Monoclinic Zr2Au4Zn3 from first principles

The starting structure is a calculated one from the Alexandria database (agm005636251).

How was it computed?
r2SCAN: meta-GGA DFT (our DFT code), gave the structure
PBEsol: plane-wave DFT (our DFT code), relaxed for itself
PET-MAD-S 1.6: machine-learned potential, relaxed for itself

Computing times, on virtual CPUs of a shared AMD EPYC server
Method | k-points | One run
r2SCAN (our DFT code) | 8×8×4 | 1.7 min on 1 CPU
r2SCAN (VASP) | 8×8×4 | not given
PBEsol (our DFT code) | 8×8×4 | 62 s on 1 CPU
r2SCAN+SOC (our DFT code) | 8×8×4 | 2.1 min on 2 CPUs
HSE06 (our DFT code) | 8×8×4 | 95 s on 8 CPUs
PET-MAD-S 1.6 | n/a | under 1 s on 1 CPU
One run is the wall time to compute the 9-atom cell from scratch, at fixed geometry with those k-points, plus any analysis of its bands, orbitals and charges, which differs between methods.

A machine-learned potential finds that this structure, once disturbed, distorts and gains at least 12 meV per atom. The density of states is a broadened average over interpolated bands, and can be 20% or more from the value at the Fermi level itself.

Where are the atoms?
The crystal is monoclinic (C2/m). Its primitive cell in fractional coordinates:
a, b, c = 4.711, 4.711, 8.559 Å; α, β, γ = 98.55°, 98.55°, 57.46°
Zn 0 0 0
Zn 0.378 0.378 0.4019
Zn 0.622 0.622 0.5981
Zr 0.3017 0.3017 0.7546
Zr 0.6983 0.6983 0.2454
Au 0.058 0.058 0.3565
Au 0.942 0.942 0.6435
Au 0.3483 0.3483 0.0852
Au 0.6517 0.6517 0.9148

What does the calculation predict?
Property | r2SCAN | PBEsol | PET-MAD-S 1.6
Formation energy (eV/atom) | −0.408 | −0.401 | −0.412
Volume per atom (Å³) | 17.53 | 17.11 | 17.66
Density of states at E_F (states/eV per atom) | 0.41 | 0.43 | n/a

It has no band gap in r2SCAN. It has none in HSE06 either.

What is known of its stability?
At 0 K, PET-MAD-S 1.6 finds almost no stiffness against one strain.